Relaxed structures: TaRuPtCu

In TaRuPtCu, every Pt atom was replaced by Ni, Rh or Ag. Each began in the structure of TaRuPtCu, and the atoms and the lattice relaxed within its symmetry.

TaRuPtCu (Pmmm), relaxed in AM05 (VASP):
{"group": "Pmmm", "cell": {"a": 3.585, "b": 3.827, "c": 4.113}, "sites": [["Cu", "1g", 0, 0.5, 0.5], ["Pt", "1d", 0.5, 0, 0.5], ["Ru", "1f", 0.5, 0.5, 0], ["Ta", "1a", 0, 0, 0]]}

TaRuPtCu (Pmmm), relaxed in r2SCAN+rVV10 (our DFT code):
{"group": "Pmmm", "cell": {"a": 3.575, "b": 3.849, "c": 4.136}, "sites": [["Cu", "1g", 0, 0.5, 0.5], ["Pt", "1d", 0.5, 0, 0.5], ["Ru", "1f", 0.5, 0.5, 0], ["Ta", "1a", 0, 0, 0]]}

TaRuPtCu (Pmmm), relaxed in TM (VASP):
{"group": "Pmmm", "cell": {"a": 3.598, "b": 3.851, "c": 4.12}, "sites": [["Cu", "1g", 0, 0.5, 0.5], ["Pt", "1d", 0.5, 0, 0.5], ["Ru", "1f", 0.5, 0.5, 0], ["Ta", "1a", 0, 0, 0]]}

TaRuPtCu (Pmmm), relaxed in HISS (our DFT code):
{"group": "Pmmm", "cell": {"a": 3.492, "b": 3.89, "c": 4.177}, "sites": [["Cu", "1g", 0, 0.5, 0.5], ["Pt", "1d", 0.5, 0, 0.5], ["Ru", "1f", 0.5, 0.5, 0], ["Ta", "1a", 0, 0, 0]]}

TaRuPtCu (Pmmm), relaxed in HSE06 (our DFT code):
{"group": "Pmmm", "cell": {"a": 3.529, "b": 3.878, "c": 4.183}, "sites": [["Cu", "1g", 0, 0.5, 0.5], ["Pt", "1d", 0.5, 0, 0.5], ["Ru", "1f", 0.5, 0.5, 0], ["Ta", "1a", 0, 0, 0]]}

TaRuNiCu (Pmmm), relaxed in AM05 (VASP):
{"group": "Pmmm", "cell": {"a": 3.495, "b": 3.767, "c": 3.945}, "sites": [["Cu", "1g", 0, 0.5, 0.5], ["Ni", "1d", 0.5, 0, 0.5], ["Ru", "1f", 0.5, 0.5, 0], ["Ta", "1a", 0, 0, 0]]}

TaRuNiCu (Pmmm), relaxed in r2SCAN+rVV10 (our DFT code):
{"group": "Pmmm", "cell": {"a": 3.494, "b": 3.778, "c": 3.955}, "sites": [["Cu", "1g", 0, 0.5, 0.5], ["Ni", "1d", 0.5, 0, 0.5], ["Ru", "1f", 0.5, 0.5, 0], ["Ta", "1a", 0, 0, 0]]}

TaRuNiCu (Pmmm), relaxed in HISS (our DFT code):
{"group": "Pmmm", "cell": {"a": 3.409, "b": 3.807, "c": 4.016}, "sites": [["Cu", "1g", 0, 0.5, 0.5], ["Ni", "1d", 0.5, 0, 0.5], ["Ru", "1f", 0.5, 0.5, 0], ["Ta", "1a", 0, 0, 0]]}

TaRuNiCu (Pmmm), relaxed in HSE06 (our DFT code):
{"group": "Pmmm", "cell": {"a": 3.446, "b": 3.801, "c": 4.02}, "sites": [["Cu", "1g", 0, 0.5, 0.5], ["Ni", "1d", 0.5, 0, 0.5], ["Ru", "1f", 0.5, 0.5, 0], ["Ta", "1a", 0, 0, 0]]}

TaRuRhCu (Pmmm), relaxed in PBEsol (our DFT code):
{"group": "Pmmm", "cell": {"a": 3.551, "b": 3.913, "c": 3.976}, "sites": [["Cu", "1g", 0, 0.5, 0.5], ["Rh", "1d", 0.5, 0, 0.5], ["Ru", "1f", 0.5, 0.5, 0], ["Ta", "1a", 0, 0, 0]]}

TaRuRhCu (Pmmm), relaxed in AM05 (VASP):
{"group": "Pmmm", "cell": {"a": 3.541, "b": 3.912, "c": 3.972}, "sites": [["Cu", "1g", 0, 0.5, 0.5], ["Rh", "1d", 0.5, 0, 0.5], ["Ru", "1f", 0.5, 0.5, 0], ["Ta", "1a", 0, 0, 0]]}

TaRuRhCu (Pmmm), relaxed in r2SCAN+rVV10 (our DFT code):
{"group": "Pmmm", "cell": {"a": 3.519, "b": 3.941, "c": 4.0}, "sites": [["Cu", "1g", 0, 0.5, 0.5], ["Rh", "1d", 0.5, 0, 0.5], ["Ru", "1f", 0.5, 0.5, 0], ["Ta", "1a", 0, 0, 0]]}

TaRuRhCu (Pmmm), relaxed in TM (VASP):
{"group": "Pmmm", "cell": {"a": 3.553, "b": 3.935, "c": 3.996}, "sites": [["Cu", "1g", 0, 0.5, 0.5], ["Rh", "1d", 0.5, 0, 0.5], ["Ru", "1f", 0.5, 0.5, 0], ["Ta", "1a", 0, 0, 0]]}

TaRuRhCu (Pmmm), relaxed in HISS (our DFT code):
{"group": "Pmmm", "cell": {"a": 3.343, "b": 4.053, "c": 4.09}, "sites": [["Cu", "1g", 0, 0.5, 0.5], ["Rh", "1d", 0.5, 0, 0.5], ["Ru", "1f", 0.5, 0.5, 0], ["Ta", "1a", 0, 0, 0]]}

TaRuRhCu (Pmmm), relaxed in HSE06 (our DFT code):
{"group": "Pmmm", "cell": {"a": 3.393, "b": 4.038, "c": 4.077}, "sites": [["Cu", "1g", 0, 0.5, 0.5], ["Rh", "1d", 0.5, 0, 0.5], ["Ru", "1f", 0.5, 0.5, 0], ["Ta", "1a", 0, 0, 0]]}

TaRuAgCu (Pmmm), unstable to distortion according to a learned potential, relaxed in PBEsol (our DFT code):
{"group": "Pmmm", "cell": {"a": 3.579, "b": 3.744, "c": 4.361}, "sites": [["Ag", "1g", 0, 0.5, 0.5], ["Cu", "1d", 0.5, 0, 0.5], ["Ru", "1f", 0.5, 0.5, 0], ["Ta", "1a", 0, 0, 0]]}

TaRuAgCu (Pmmm), unstable to distortion according to a learned potential, relaxed in AM05 (VASP):
{"group": "Pmmm", "cell": {"a": 3.574, "b": 3.739, "c": 4.357}, "sites": [["Ag", "1g", 0, 0.5, 0.5], ["Cu", "1d", 0.5, 0, 0.5], ["Ru", "1f", 0.5, 0.5, 0], ["Ta", "1a", 0, 0, 0]]}

TaRuAgCu (Pmmm), unstable to distortion according to a learned potential, relaxed in r2SCAN+rVV10 (our DFT code):
{"group": "Pmmm", "cell": {"a": 3.566, "b": 3.755, "c": 4.389}, "sites": [["Ag", "1g", 0, 0.5, 0.5], ["Cu", "1d", 0.5, 0, 0.5], ["Ru", "1f", 0.5, 0.5, 0], ["Ta", "1a", 0, 0, 0]]}

TaRuAgCu (Pmmm), unstable to distortion according to a learned potential, relaxed in HISS (our DFT code):
{"group": "Pmmm", "cell": {"a": 3.552, "b": 3.728, "c": 4.466}, "sites": [["Ag", "1g", 0, 0.5, 0.5], ["Cu", "1d", 0.5, 0, 0.5], ["Ru", "1f", 0.5, 0.5, 0], ["Ta", "1a", 0, 0, 0]]}

TaRuAgCu (Pmmm), unstable to distortion according to a learned potential, relaxed in HSE06 (our DFT code):
{"group": "Pmmm", "cell": {"a": 3.547, "b": 3.753, "c": 4.478}, "sites": [["Ag", "1g", 0, 0.5, 0.5], ["Cu", "1d", 0.5, 0, 0.5], ["Ru", "1f", 0.5, 0.5, 0], ["Ta", "1a", 0, 0, 0]]}

TaRuNiCu (Pmmm), held on the lattice of TaRuPtCu, spin-polarized, relaxed in r2SCAN (our DFT code):
{"group": "Pmmm", "cell": {"a": 3.583, "b": 3.862, "c": 4.152}, "sites": [["Cu", "1g", 0, 0.5, 0.5], ["Ni", "1d", 0.5, 0, 0.5], ["Ru", "1f", 0.5, 0.5, 0], ["Ta", "1a", 0, 0, 0]]}

TaRuNiCu (Pmmm), held on the lattice of TaRuPtCu, spin-polarized, relaxed in PBEsol (our DFT code):
{"group": "Pmmm", "cell": {"a": 3.593, "b": 3.831, "c": 4.119}, "sites": [["Cu", "1g", 0, 0.5, 0.5], ["Ni", "1d", 0.5, 0, 0.5], ["Ru", "1f", 0.5, 0.5, 0], ["Ta", "1a", 0, 0, 0]]}

TaRuNiCu (Pmmm), held on the lattice of TaRuPtCu, spin-polarized, relaxed in AM05 (VASP):
{"group": "Pmmm", "cell": {"a": 3.585, "b": 3.827, "c": 4.113}, "sites": [["Cu", "1g", 0, 0.5, 0.5], ["Ni", "1d", 0.5, 0, 0.5], ["Ru", "1f", 0.5, 0.5, 0], ["Ta", "1a", 0, 0, 0]]}

TaRuNiCu (Pmmm), held on the lattice of TaRuPtCu, spin-polarized, relaxed in r2SCAN+rVV10 (our DFT code):
{"group": "Pmmm", "cell": {"a": 3.575, "b": 3.849, "c": 4.136}, "sites": [["Cu", "1g", 0, 0.5, 0.5], ["Ni", "1d", 0.5, 0, 0.5], ["Ru", "1f", 0.5, 0.5, 0], ["Ta", "1a", 0, 0, 0]]}
